Crystal record: CaAg2Ga (Pnma)

The starting structure is a calculated one from the Alexandria database (agm005679633).

Method
VASP relaxed the cell in r2SCAN, with PBE PAW potentials (Ca_sv, Ga_d, Ag), a 450 eV cutoff, Gaussian smearing of 0.1 eV. That geometry also served for the hybrid HSE06 (VASP). A copy was also relaxed with PBEsol (VASP) and the machine-learned potential MACE-MPA-0.

Computing times, on virtual CPUs of a shared Intel Xeon server
Method | k-points | One run
r2SCAN (VASP) | 5×5×6 | not given
r2SCAN (GPAW) | 5×5×6 | 23 min on 8 CPUs
PBEsol (VASP) | 5×5×6 | not given
MS-B86bl (VASP) | 5×5×6 | not given
r2SCAN+rVV10 (VASP) | 5×5×6 | not given
HSE06 (VASP) | 6×6×6 | not given
MACE-MPA-0 | n/a | under 1 s on 1 CPU
One run is the wall time to compute the 16-atom cell from scratch, at fixed geometry with those k-points, plus any analysis of its bands, orbitals and charges, which differs between methods. HSE06 (VASP) takes its exact exchange from every second k-point along each axis.

HSE06 tends to make a metal's bands too wide and its moments too large, so a GGA is often nearer to measurement. The density of states is a broadened average over interpolated bands, and can be 20% or more from the value at the Fermi level itself.

Structure
data_CaAg2Ga
_symmetry_space_group_name_H-M 'Pnma'
_symmetry_Int_Tables_number 62
_cell_length_a 7.804
_cell_length_b 7.385
_cell_length_c 5.763
_cell_angle_alpha 90
_cell_angle_beta 90
_cell_angle_gamma 90
loop_
_atom_site_label
_atom_site_fract_x
_atom_site_fract_y
_atom_site_fract_z
Ca1 0.4695 0.25 0.3639
Ga1 0.125 0.25 0.6355
Ag1 0.177 0.555 0.408

Stability
At 0 K, MACE-MPA-0 finds almost no stiffness against one strain.

Properties
Property | r2SCAN | HSE06 | PBEsol | MACE-MPA-0
Formation energy (eV/atom) | −0.330 | n/a | −0.341 | −0.329
Volume per atom (Å³) | 20.76 | n/a | 20.10 | 21.48
Density of states within 0.4 eV of E_F (states/eV per atom) | 0.33 | 0.27 | 0.36 | n/a

It has no band gap in r2SCAN, and the states at the Fermi level are mainly Ag p, Ga p and Ag d. It has none in HSE06 either.